Relaxed structures: SrCaRhGa

In SrCaRhGa, every Rh atom was replaced by Ni, Cu or Au. Each began in the structure of SrCaRhGa, and the atoms and the lattice relaxed within its symmetry.

SrCaRhGa (R3m), relaxed in r2SCAN+rVV10:
{"group": "R3m", "cell": {"a": 4.245, "c": 23.165}, "sites": [["Ca", "3a", 0, 0, 0.1748], ["Ga", "3a", 0, 0, 0.7602], ["Rh", "3a", 0, 0, 0.4259], ["Sr", "3a", 0, 0, 0.0005]]}

SrCaNiGa (R3m), relaxed in PBEsol:
{"group": "R3m", "cell": {"a": 4.168, "c": 22.627}, "sites": [["Ca", "3a", 0, 0, 0.8264], ["Ga", "3a", 0, 0, 0.2401], ["Ni", "3a", 0, 0, 0.5738], ["Sr", "3a", 0, 0, 0.9984]]}

SrCaNiGa (R3m), relaxed in r2SCAN+rVV10:
{"group": "R3m", "cell": {"a": 4.174, "c": 23.075}, "sites": [["Ca", "3a", 0, 0, 0.1739], ["Ga", "3a", 0, 0, 0.76], ["Ni", "3a", 0, 0, 0.4261], ["Sr", "3a", 0, 0, 0.0014]]}

SrCaCuGa (R3m), relaxed in PBEsol:
{"group": "R3m", "cell": {"a": 4.296, "c": 22.146}, "sites": [["Ca", "3a", 0, 0, 0.8269], ["Cu", "3a", 0, 0, 0.5731], ["Ga", "3a", 0, 0, 0.2399], ["Sr", "3a", 0, 0, 0.9987]]}

SrCaCuGa (R3m), relaxed in r2SCAN+rVV10:
{"group": "R3m", "cell": {"a": 4.317, "c": 22.487}, "sites": [["Ca", "3a", 0, 0, 0.8273], ["Cu", "3a", 0, 0, 0.5731], ["Ga", "3a", 0, 0, 0.2399], ["Sr", "3a", 0, 0, 0.9983]]}

SrCaAuGa (R3m), relaxed in PBEsol:
{"group": "R3m", "cell": {"a": 4.48, "c": 21.574}, "sites": [["Au", "3a", 0, 0, 0.4268], ["Ca", "3a", 0, 0, 0.1732], ["Ga", "3a", 0, 0, 0.761], ["Sr", "3a", 0, 0, 0.0004]]}

SrCaAuGa (R3m), relaxed in r2SCAN+rVV10:
{"group": "R3m", "cell": {"a": 4.481, "c": 22.093}, "sites": [["Au", "3a", 0, 0, 0.5732], ["Ca", "3a", 0, 0, 0.8269], ["Ga", "3a", 0, 0, 0.2392], ["Sr", "3a", 0, 0, 0.9993]]}

SrCaAuGa (R3m), held on the lattice of SrCaRhGa, relaxed in r2SCAN:
{"group": "R3m", "cell": {"a": 4.26, "c": 23.425}, "sites": [["Au", "3a", 0, 0, 0.5728], ["Ca", "3a", 0, 0, 0.8242], ["Ga", "3a", 0, 0, 0.2406], ["Sr", "3a", 0, 0, 0.0009]]}

SrCaAuGa (R3m), held on the lattice of SrCaRhGa, relaxed in PBEsol:
{"group": "R3m", "cell": {"a": 4.248, "c": 22.715}, "sites": [["Au", "3a", 0, 0, 0.4272], ["Ca", "3a", 0, 0, 0.1758], ["Ga", "3a", 0, 0, 0.7595], ["Sr", "3a", 0, 0, 0.9989]]}

SrCaAuGa (R3m), held on the lattice of SrCaRhGa, relaxed in r2SCAN+rVV10:
{"group": "R3m", "cell": {"a": 4.245, "c": 23.165}, "sites": [["Au", "3a", 0, 0, 0.4271], ["Ca", "3a", 0, 0, 0.1766], ["Ga", "3a", 0, 0, 0.7594], ["Sr", "3a", 0, 0, 0.9983]]}
